Relaxed structures: W2Cr5

Films of W2Cr5 with (110) faces were cut to different thicknesses. Each has the bulk's composition, and bare surfaces. Indices refer to the conventional cell of the ordered crystal (C2/m). On the cubic axes of the simpler crystal in which Cr and W aren't told apart, (110) is of the type {431}. The in-plane lattice was held at the bulk's, and all atoms relaxed.

The (110) surface of W2Cr5 (C2/m), 4.0 Å film, relaxed in PBEsol (doubtful):
7
Lattice="2.5747 -0.0006 0 -0.8449 8.5933 0 0 0 16.4484" pbc="T T F"
Cr 0.303 0.611 6.964
Cr 1.201 2.864 7.328
W -0.391 5.335 7.407
Cr 0.443 7.61 8.224
W 2.122 1.292 9.042
Cr 0.529 3.762 9.121
Cr 1.427 6.015 9.485

The (110) surface of W2Cr5 (C2/m), 8.0 Å film, relaxed in PBEsol (doubtful):
14
Lattice="2.5747 -0.0006 0 -0.8449 8.5933 0 0 0 20.4388" pbc="T T F"
Cr 0.436 0.669 6.769
Cr 1.194 2.958 7.206
W -0.429 5.368 7.579
Cr 0.428 7.634 8.238
W 2.161 1.318 8.887
Cr 0.461 3.687 9.247
Cr 1.313 6.03 9.865
Cr -0.427 8.207 10.574
Cr 1.27 1.957 11.191
W 2.145 4.325 11.552
Cr 0.458 6.603 12.2
W 2.16 0.276 12.86
Cr 0.536 2.686 13.232
Cr 1.295 4.975 13.67

The (110) surface of W2Cr5 (C2/m), 12.0 Å film, relaxed in PBEsol (doubtful):
21
Lattice="2.5747 -0.0006 0 -0.8449 8.5933 0 0 0 24.4292" pbc="T T F"
Cr 0.438 0.677 6.744
Cr 1.219 2.95 7.2
W -0.433 5.346 7.612
Cr 0.425 7.621 8.234
W 2.158 1.324 8.856
Cr 0.459 3.69 9.302
Cr 1.319 6.011 9.892
Cr -0.398 8.198 10.518
Cr 1.272 2.005 11.118
W -0.418 4.345 11.619
Cr 0.443 6.627 12.215
W 2.149 0.316 12.811
Cr 0.459 2.656 13.312
Cr 1.284 5.056 13.912
Cr -0.433 7.243 14.537
Cr 1.272 0.971 15.127
W 2.147 3.336 15.573
Cr 0.461 5.632 16.195
W 1.319 7.908 16.817
Cr 0.512 1.711 17.229
Cr 1.293 3.984 17.685
